Computed properties of InAl2C (P63/mmc)

This crystal was derived from GaAl2C (P63/mmc) by replacing Ga by In.

Structure relaxed by r2SCAN in the program VASP. Relaxed separately: PBEsol (GPAW), the machine-learned potential MACE-MPA-0 and AM05 (VASP).

Computing times, on virtual CPUs of a shared Intel Xeon server
Method | k-points | One run
r2SCAN (VASP) | 13×13×3 | not given
r2SCAN (GPAW) | 13×13×3 | 4.2 min on 2 CPUs
PBEsol (GPAW) | 13×13×3 | 1.7 min on 2 CPUs
AM05 (VASP) | 13×13×3 | not given
rMS-RPBEl (VASP) | 13×13×3 | not given
r2SCAN+D4 (VASP) | 13×13×3 | not given
HSE06 (VASP) | 14×14×4 | not given
MACE-MPA-0 | n/a | under 1 s on 1 CPU
One run is the wall time to compute the 8-atom cell from scratch, at fixed geometry with those k-points, plus any analysis of its bands, orbitals and charges, which differs between methods. HSE06 (VASP) takes its exact exchange from every second k-point along each axis.

The formation energy's elemental references include diamond-cubic C. The density of states is a broadened average over interpolated bands, and can be 20% or more from the value at the Fermi level itself.

The crystal is hexagonal (P63/mmc). Its primitive cell in POSCAR format:
InAl2C
1.0
3.1257 0 0
-1.5628 2.7069 0
0 0 13.9356
C Al In
2 4 2
Direct
0 0 0
0 0 0.5
0.3333 0.6667 0.5737
0.6667 0.3333 0.4263
0.6667 0.3333 0.0737
0.3333 0.6667 0.9263
0.3333 0.6667 0.25
0.6667 0.3333 0.75

At 0 K, PBEsol finds no imaginary vibration at the zone centre, though MACE-MPA-0 finds it unstable, with imaginary vibration at the zone centre (down to 36i cm⁻¹).

Property | Method and value
Formation energy (eV/atom) | r2SCAN gives −0.062, PBEsol gives 0.002, MACE-MPA-0 gives 0.045, AM05 gives 0.026
Volume per atom (Å³) | r2SCAN gives 14.74, PBEsol gives 14.70, MACE-MPA-0 gives 15.24, AM05 gives 14.64
Bulk modulus (GPa) | r2SCAN gives 109, PBEsol gives 107
Density of states at E_F (states/eV per atom) | r2SCAN gives 0.12, PBEsol gives 0.13, AM05 gives 0.13
Shear modulus (GPa) | r2SCAN gives 62, PBEsol gives 60
Debye temperature from elasticity (K) | r2SCAN gives 472, PBEsol gives 463
Highest phonon at Γ (cm⁻¹) | PBEsol gives 572, MACE-MPA-0 gives 454

It has no band gap in r2SCAN. It has none in HSE06 either.